Relaxed structures: CaIn2SnO6

In CaIn2SnO6, every Ca atom was replaced by Sr or Ba. Each began in the structure of CaIn2SnO6, and the atoms and the lattice relaxed within its symmetry.

CaIn2SnO6 (R3), relaxed in LDA (SIESTA):
{"group": "R3", "cell": {"a": 5.509, "c": 14.553}, "sites": [["Ca", "3a", 0, 0, 0.9995], ["In", "3a", 0, 0, 0.2174], ["In", "3a", 0, 0, 0.7215], ["O", "9b", 0.0122, 0.3157, 0.1147], ["O", "9b", 0.0614, 0.6864, 0.276], ["Sn", "3a", 0, 0, 0.5111]]}

SrIn2SnO6 (R3), relaxed in LDA (SIESTA):
{"group": "R3", "cell": {"a": 5.598, "c": 14.71}, "sites": [["In", "3a", 0, 0, 0.2132], ["In", "3a", 0, 0, 0.7213], ["O", "9b", 0.0052, 0.3198, 0.1182], ["O", "9b", 0.0889, 0.719, 0.2772], ["Sn", "3a", 0, 0, 0.5123], ["Sr", "3a", 0, 0, 0.9885]]}

BaIn2SnO6 (R3), relaxed in PBEsol (our DFT code):
{"group": "R3", "cell": {"a": 5.68, "c": 15.071}, "sites": [["Ba", "3a", 0, 0, 0.0243], ["In", "3a", 0, 0, 0.2796], ["In", "3a", 0, 0, 0.7923], ["O", "9b", 0.0012, 0.33, 0.8773], ["O", "9b", 0.0305, 0.5799, 0.0552], ["Sn", "3a", 0, 0, 0.4847]]}

BaIn2SnO6 (R3), relaxed in LDA (SIESTA):
{"group": "R3", "cell": {"a": 5.659, "c": 14.929}, "sites": [["Ba", "3a", 0, 0, 0.0256], ["In", "3a", 0, 0, 0.2794], ["In", "3a", 0, 0, 0.7915], ["O", "9b", 0.003, 0.3274, 0.8776], ["O", "9b", 0.0308, 0.5776, 0.0545], ["Sn", "3a", 0, 0, 0.4858]]}

SrIn2SnO6 (R3), held on the lattice of CaIn2SnO6, relaxed in r2SCAN (our DFT code):
{"group": "R3", "cell": {"a": 5.531, "c": 14.74}, "sites": [["In", "3a", 0, 0, 0.2796], ["In", "3a", 0, 0, 0.7893], ["O", "9b", 0.0148, 0.342, 0.5479], ["O", "9b", 0.034, 0.6098, 0.056], ["Sn", "3a", 0, 0, 0.4864], ["Sr", "3a", 0, 0, 0.0118]]}

SrIn2SnO6 (R3), held on the lattice of CaIn2SnO6, relaxed in PBEsol (our DFT code):
{"group": "R3", "cell": {"a": 5.531, "c": 14.721}, "sites": [["In", "3a", 0, 0, 0.2115], ["In", "3a", 0, 0, 0.7208], ["O", "9b", 0.0068, 0.3228, 0.1181], ["O", "9b", 0.0883, 0.7203, 0.2774], ["Sn", "3a", 0, 0, 0.5133], ["Sr", "3a", 0, 0, 0.9893]]}

SrIn2SnO6 (R3), held on the lattice of CaIn2SnO6, relaxed in LDA (SIESTA):
{"group": "R3", "cell": {"a": 5.509, "c": 14.554}, "sites": [["In", "3a", 0, 0, 0.2783], ["In", "3a", 0, 0, 0.7874], ["O", "9b", 0.0206, 0.3481, 0.549], ["O", "9b", 0.0353, 0.6122, 0.0552], ["Sn", "3a", 0, 0, 0.4879], ["Sr", "3a", 0, 0, 0.0124]]}
